Relaxed structures: BAs

The outermost plane of As on both faces of a (110) film of BAs was replaced by N, P or Sb. The film has 14 atoms in its cell. They relaxed, at the in-plane lattice that an earlier step gave it.

A (110) film of BAs, about 12 Å thick, relaxed in PBEsol (VASP):
14
Lattice="4.7777 0 0 0 3.3783 0 0 0 23.1351" pbc="T T F"
As 2.342 1.689 6.326
B 3.338 0 6.879
As 0.077 0 8.184
B 1.25 1.689 8.174
B 3.632 0 9.888
As 2.44 1.689 9.867
As 0.06 0 11.568
B 1.254 1.689 11.568
B 3.632 0 13.247
As 2.44 1.689 13.268
As 0.077 0 14.951
B 1.25 1.689 14.961
B 3.338 0 16.256
As 2.342 1.689 16.809

A (110) film of BAs, about 12 Å thick, with N for the outermost As, relaxed in PBEsol (VASP):
14
Lattice="4.7777 0 0 0 3.3783 0 0 0 23.4795" pbc="T T F"
B 3.112 0 7.252
N 2.512 1.689 7.254
B 1.337 1.689 8.213
As 0.096 0 8.264
B 3.631 0 10.023
As 2.407 1.689 10.052
As 0.043 0 11.74
B 1.241 1.689 11.74
As 2.407 1.689 13.428
B 3.631 0 13.457
As 0.096 0 15.216
B 1.337 1.689 15.267
B 3.112 0 16.227
N 2.512 1.689 16.226

A (110) film of BAs, about 12 Å thick, with P for the outermost As, relaxed in PBEsol (VASP):
14
Lattice="4.7777 0 0 0 3.3783 0 0 0 23.4795" pbc="T T F"
P 2.391 1.689 6.696
B 3.292 0 7.109
As 0.085 0 8.348
B 1.256 1.689 8.327
As 2.432 1.689 10.043
B 3.627 0 10.053
As 0.055 0 11.74
B 1.25 1.689 11.74
B 3.627 0 13.426
As 2.432 1.689 13.437
As 0.085 0 15.132
B 1.256 1.689 15.153
B 3.292 0 16.371
P 2.391 1.689 16.783

A (110) film of BAs, about 12 Å thick, with Sb for the outermost As, relaxed in PBEsol (VASP):
14
Lattice="4.7777 0 0 0 3.3783 0 0 0 23.4795" pbc="T T F"
Sb 2.271 1.689 6.227
B 3.431 0 6.978
As 0.064 0 8.373
B 1.239 1.689 8.365
As 2.444 1.689 10.035
B 3.629 0 10.067
As 0.059 0 11.74
B 1.253 1.689 11.74
B 3.629 0 13.412
As 2.444 1.689 13.444
As 0.064 0 15.107
B 1.239 1.689 15.115
B 3.431 0 16.501
Sb 2.271 1.689 17.253
